Relaxed structures: TiMoN

The Ti and Mo atoms of TiMoN were arranged in different patterns on the sites that they share. All patterns used one cell of 12 atoms with 8 of these sites, and the atoms and the lattice relaxed.

TiMoN (started in C2/c), relaxed in PBE (SIESTA):
{"group": "Imma", "cell": {"a": 4.191, "b": 4.326, "c": 8.062}, "sites": [["Mo", "4e", 0, 0.25, 0.3607], ["N", "4e", 0, 0.25, 0.6245], ["Ti", "4e", 0, 0.25, 0.8749]]}

TiMoN (Fdd2), relaxed in PBE (SIESTA):
{"group": "Fdd2", "cell": {"a": 6.001, "b": 6.008, "c": 8.11}, "sites": [["Mo", "8a", 0, 0, 0.3694], ["N", "8a", 0, 0, 0.6269], ["Ti", "8a", 0, 0, 0.881]]}

TiMoN (P21/c), relaxed in PBE (SIESTA):
{"group": "P2_1/c", "cell": {"a": 5.005, "b": 6.027, "c": 5.096, "beta": 107.3}, "sites": [["Mo", "4e", 0.0049, 0.6185, 0.7669], ["N", "4e", 0.2568, 0.6268, 0.5034], ["Ti", "4e", 0.4906, 0.1283, 0.243]]}
